Relaxed structures: In7AsSb6

In In7AsSb6, one In atom in 14 (site 2 of 4) was replaced by Cd, Sn or Hg. All runs used one cell of 28 atoms, in which the atoms and the lattice relaxed.

Cd substituting for In (site 2 of 4) in In7AsSb6 (I-4m2), 1 in 14, relaxed in r2SCAN:
28
Lattice="4.5738 4.5727 0 4.5746 -4.5735 0 -2.2869 -2.2864 -22.821" pbc="T T T"
Sb 2.295 -4.574 -21.159
Sb 2.279 0.001 -21.159
In 0 0 -19.492
In 4.574 0 -19.508
Sb 0.001 -2.291 -17.832
Sb 4.573 -2.283 -17.832
In 2.287 -2.287 -16.167
In 2.287 2.286 -16.17
Sb 2.289 -4.575 -14.512
Sb 2.286 0.001 -14.512
In 0 0 -12.85
In 4.574 0 -12.852
As 0.003 -2.287 -11.412
As 4.571 -2.286 -11.412
In 2.287 -2.287 -9.958
In 2.287 2.286 -9.971
Sb 2.287 0.006 -8.309
Sb 6.862 -0.007 -8.309
In 0 0 -6.632
In 4.574 0 -6.633
Sb 4.594 -2.287 -4.976
Sb 4.555 2.286 -4.976
In 2.287 -2.287 -3.328
Cd 2.287 2.286 -3.322
Sb 2.288 0.016 -1.673
Sb 6.86 -0.017 -1.673
In 0 0 -0.023
In 4.574 0 -0.019

Cd substituting for In (site 2 of 4) in In7AsSb6 (I-4m2), 1 in 14, relaxed in PBEsol:
28
Lattice="4.5479 4.5467 0 4.5493 -4.548 0 -2.274 -2.2733 -22.69" pbc="T T T"
Sb 2.282 -4.548 -21.045
Sb 2.267 0 -21.045
In 0 0 -19.384
In 4.549 -0.001 -19.401
Sb 0.001 -2.278 -17.734
Sb 4.548 -2.27 -17.734
In 2.275 -2.274 -16.076
In 2.274 2.273 -16.079
Sb 2.276 -4.549 -14.43
Sb 2.273 0.001 -14.43
In 0 0 -12.774
In 4.549 -0.001 -12.777
As 0.003 -2.274 -11.343
As 4.546 -2.274 -11.343
In 2.275 -2.274 -9.897
In 2.274 2.273 -9.911
Sb 2.274 0.006 -8.253
Sb 6.823 -0.007 -8.253
In 0 0 -6.588
In 4.549 -0.001 -6.589
Sb 4.574 -2.274 -4.937
Sb 4.523 2.273 -4.937
In 2.275 -2.274 -3.306
Cd 2.274 2.273 -3.305
Sb 2.275 0.025 -1.673
Sb 6.823 -0.026 -1.673
In 0 0 -0.027
In 4.549 -0.001 -0.026

Sn substituting for In (site 2 of 4) in In7AsSb6 (I-4m2), 1 in 14, relaxed in r2SCAN:
28
Lattice="4.6097 4.6144 0 4.61 -4.6147 0 -2.3048 -2.3072 -22.767" pbc="T T T"
In 2.305 -2.307 -22.721
In 2.305 2.307 -22.721
Sb 2.304 -4.615 -21.081
Sb 2.306 0 -21.081
In 0 0 -19.417
In 4.61 0 -19.416
Sb 0 -2.307 -17.776
Sb 4.61 -2.308 -17.776
In 2.305 -2.307 -16.116
In 2.305 2.307 -16.117
Sb 2.306 -4.615 -14.475
Sb 2.304 0.001 -14.475
In 0 0 -12.825
In 4.61 0 -12.826
As -0.001 -2.307 -11.398
As 4.611 -2.307 -11.398
In 2.305 -2.307 -9.981
In 2.305 2.307 -9.981
Sb 2.304 -0.001 -8.322
Sb 6.915 0 -8.322
In 0 0 -6.684
In 4.61 0 -6.685
Sb 4.584 -2.307 -5.006
Sb 4.636 2.307 -5.006
In 2.305 -2.307 -3.316
Sn 2.305 2.307 -3.32
Sb 2.305 -0.022 -1.631
Sb 6.915 0.022 -1.631

Sn substituting for In (site 2 of 4) in In7AsSb6 (I-4m2), 1 in 14, relaxed in PBEsol:
28
Lattice="4.5855 4.5887 0 4.5853 -4.5886 0 -2.2927 -2.2944 -22.6325" pbc="T T T"
In 2.293 -2.294 -22.588
In 2.293 2.294 -22.587
Sb 2.29 -4.588 -20.956
Sb 2.295 0 -20.956
In 0 0 -19.304
In 4.585 0 -19.302
Sb -0.001 -2.294 -17.672
Sb 4.586 -2.295 -17.672
In 2.293 -2.294 -16.023
In 2.293 2.294 -16.022
Sb 2.293 -4.589 -14.39
Sb 2.293 0 -14.39
In 0 0 -12.75
In 4.585 0 -12.75
As -0.002 -2.294 -11.331
As 4.588 -2.295 -11.331
In 2.293 -2.294 -9.926
In 2.293 2.294 -9.918
Sb 2.293 -0.004 -8.272
Sb 6.878 0.004 -8.272
In 0 0 -6.644
In 4.585 0 -6.644
Sb 4.563 -2.294 -4.976
Sb 4.608 2.294 -4.976
In 2.293 -2.294 -3.3
Sn 2.293 2.294 -3.297
Sb 2.292 -0.024 -1.621
Sb 6.878 0.025 -1.621

Hg substituting for In (site 2 of 4) in In7AsSb6 (I-4m2), 1 in 14, relaxed in r2SCAN:
28
Lattice="4.5737 4.5724 0 4.5739 -4.5726 0 -2.2869 -2.2862 -22.8202" pbc="T T T"
Sb 2.293 -4.573 -21.159
Sb 2.281 0 -21.159
In 0 0 -19.492
In 4.574 0 -19.505
Sb 0.001 -2.29 -17.832
Sb 4.573 -2.283 -17.832
In 2.287 -2.286 -16.168
In 2.287 2.286 -16.17
Sb 2.288 -4.573 -14.512
Sb 2.286 0.001 -14.512
In 0 0 -12.85
In 4.574 0 -12.852
As 0.002 -2.287 -11.412
As 4.571 -2.286 -11.412
In 2.287 -2.286 -9.96
In 2.287 2.286 -9.97
Sb 2.287 0.005 -8.307
Sb 6.861 -0.005 -8.307
In 0 0 -6.634
In 4.574 0 -6.634
Sb 4.596 -2.286 -4.971
Sb 4.552 2.286 -4.971
In 2.287 -2.286 -3.324
Hg 2.287 2.286 -3.326
Sb 2.287 0.023 -1.676
Sb 6.861 -0.023 -1.676
In 0 0 -0.019
In 4.574 0 -0.019

Hg substituting for In (site 2 of 4) in In7AsSb6 (I-4m2), 1 in 14, relaxed in PBEsol:
28
Lattice="4.548 4.5467 0 4.549 -4.5476 0 -2.274 -2.2733 -22.6908" pbc="T T T"
Sb 2.28 -4.548 -21.044
Sb 2.269 0 -21.044
In 0 0 -19.385
In 4.549 0 -19.398
Sb 0.001 -2.277 -17.734
Sb 4.548 -2.271 -17.734
In 2.274 -2.274 -16.077
In 2.274 2.273 -16.079
Sb 2.276 -4.548 -14.43
Sb 2.273 0.001 -14.43
In 0 0 -12.775
In 4.549 0 -12.777
As 0.003 -2.274 -11.344
As 4.546 -2.274 -11.344
In 2.274 -2.274 -9.902
In 2.274 2.273 -9.912
Sb 2.274 0.005 -8.255
Sb 6.823 -0.006 -8.255
In 0 0 -6.593
In 4.549 0 -6.593
Sb 4.577 -2.274 -4.935
Sb 4.52 2.273 -4.935
In 2.274 -2.274 -3.305
Hg 2.274 2.273 -3.307
Sb 2.274 0.029 -1.675
Sb 6.823 -0.03 -1.675
In 0 0 -0.022
In 4.549 0 -0.022
